Relaxed structures: Pt2PdFe9

A uniaxial stress strained Pt2PdFe9 along [001]. Positive strain is tensile. The atoms and the rest of the lattice relaxed, so that the only stress is the imposed one.

Pt2PdFe9 (P4/mmm), -0.5% uniaxial strain along [001], spin-polarized, relaxed in PBEsol (VASP):
{"group": "P4/mmm", "cell": {"a": 3.683, "c": 10.966}, "sites": [["Fe", "1c", 0.5, 0.5, 0], ["Fe", "2e", 0, 0.5, 0.5], ["Fe", "2h", 0.5, 0.5, 0.3334], ["Fe", "4i", 0, 0.5, 0.166], ["Pd", "1a", 0, 0, 0], ["Pt", "2g", 0, 0, 0.3328]]}

Pt2PdFe9 (P4/mmm), -1% uniaxial strain along [001], spin-polarized, relaxed in PBEsol (VASP):
{"group": "P4/mmm", "cell": {"a": 3.692, "c": 10.911}, "sites": [["Fe", "1c", 0.5, 0.5, 0], ["Fe", "2e", 0, 0.5, 0.5], ["Fe", "2h", 0.5, 0.5, 0.3334], ["Fe", "4i", 0, 0.5, 0.1659], ["Pd", "1a", 0, 0, 0], ["Pt", "2g", 0, 0, 0.3328]]}

Pt2PdFe9 (P4/mmm), -1.5% uniaxial strain along [001], spin-polarized, relaxed in PBEsol (VASP):
{"group": "P4/mmm", "cell": {"a": 3.702, "c": 10.855}, "sites": [["Fe", "1c", 0.5, 0.5, 0], ["Fe", "2e", 0, 0.5, 0.5], ["Fe", "2h", 0.5, 0.5, 0.3337], ["Fe", "4i", 0, 0.5, 0.1658], ["Pd", "1a", 0, 0, 0], ["Pt", "2g", 0, 0, 0.3326]]}

Pt2PdFe9 (P4/mmm), -1.5% uniaxial strain along [001], other dimensions held, spin-polarized, relaxed in PBEsol (VASP):
{"group": "P4/mmm", "cell": {"a": 3.674, "c": 10.855}, "sites": [["Fe", "1c", 0.5, 0.5, 0], ["Fe", "2e", 0, 0.5, 0.5], ["Fe", "2h", 0.5, 0.5, 0.3335], ["Fe", "4i", 0, 0.5, 0.1659], ["Pd", "1a", 0, 0, 0], ["Pt", "2g", 0, 0, 0.3329]]}
